Relaxed structures: Pt5NiCu4

In Pt5NiCu4, every Cu atom was replaced by Zn, Pd or Au. Each began in the structure of Pt5NiCu4, and the atoms and the lattice relaxed within its symmetry.

Pt5NiZn4 (P4/mmm), spin-polarized, relaxed in PBEsol (VASP):
{"group": "P4/mmm", "cell": {"a": 2.802, "c": 17.525}, "sites": [["Ni", "1a", 0, 0, 0], ["Pt", "1d", 0.5, 0.5, 0.5], ["Pt", "2h", 0.5, 0.5, 0.0958], ["Pt", "2h", 0.5, 0.5, 0.2981], ["Zn", "2g", 0, 0, 0.1962], ["Zn", "2g", 0, 0, 0.3989]]}

Pt5NiPd4 (P4/mmm), held on the lattice of Pt5NiCu4, spin-polarized, relaxed in PBEsol (VASP):
{"group": "P4/mmm", "cell": {"a": 2.72, "c": 17.826}, "sites": [["Ni", "1a", 0, 0, 0], ["Pd", "2g", 0, 0, 0.192], ["Pd", "2g", 0, 0, 0.3975], ["Pt", "1d", 0.5, 0.5, 0.5], ["Pt", "2h", 0.5, 0.5, 0.0887], ["Pt", "2h", 0.5, 0.5, 0.2948]]}
